Monoclinic FeMo2Ni2 from first principles

FeMo2Ni2 was derived from Fe3Ni2 (C2/m; itself made from Fe by substitution) by replacing 66.7% of the Fe by Mo in an ordered pattern.

Method
The geometry is from PBE (our DFT code, 420 eV cutoff) under symmetry constraints. Single-point runs followed with LAK (VASP). Values from the machine-learned potential PET-OMat-S follow a separate relaxation.

Computing times, on virtual CPUs of a shared Intel Xeon (Granite Rapids) server
Method | k-points | One run
PBE (our DFT code) | 10×10×15 | 2.3 min on 6 CPUs
LAK (VASP) | 10×10×15 | not given
PET-OMat-S | n/a | under 1 s on 1 CPU
One run is the wall time to compute the 5-atom cell from scratch, at fixed geometry with those k-points, plus any analysis of its bands, orbitals and charges, which differs between methods.

Bulk FeMo2Ni2 was computed with parallel spins. At its relaxed geometry under PBE, the lower of two antiparallel starts ends about 20 meV per magnetic atom lower, so the moment, gap and stability given are not the ground state's.

Structure
The crystal is monoclinic (C2/m). Its primitive cell in POSCAR format:
FeMo2Ni2
1.0
-0.8777 -2.0553 -6.0885
-0.8777 2.0553 -6.0885
2.5596 0 -0.0115
Fe Mo Ni
1 2 2
Direct
0 0 0
0.3888 0.3888 0.5849
0.6112 0.6112 0.4151
0.8029 0.8029 0.0479
0.1971 0.1971 0.9521

Stability
At 0 K, PET-OMat-S finds no imaginary vibration in a supercell of 80 atoms. Its PBE energy of mixing from Fe3Ni2 and Mo3Ni2 in the C2/m structure is +3 meV/atom.

Properties
Method | Formation energy (eV/atom) | Spin moment per atom (μB) | Volume per atom (Å³) | Bulk modulus (GPa)
PBE | −0.007 | 0.40 | 12.82 | n/a
PET-OMat-S | 0.011 | n/a | 12.76 | 218
LAK | n/a | 0.55 | n/a | n/a

It has no band gap in PBE, and the states at the Fermi level are mainly Mo d, Ni d and Fe d. The force field EAM disagrees on the bulk modulus, giving 152 GPa.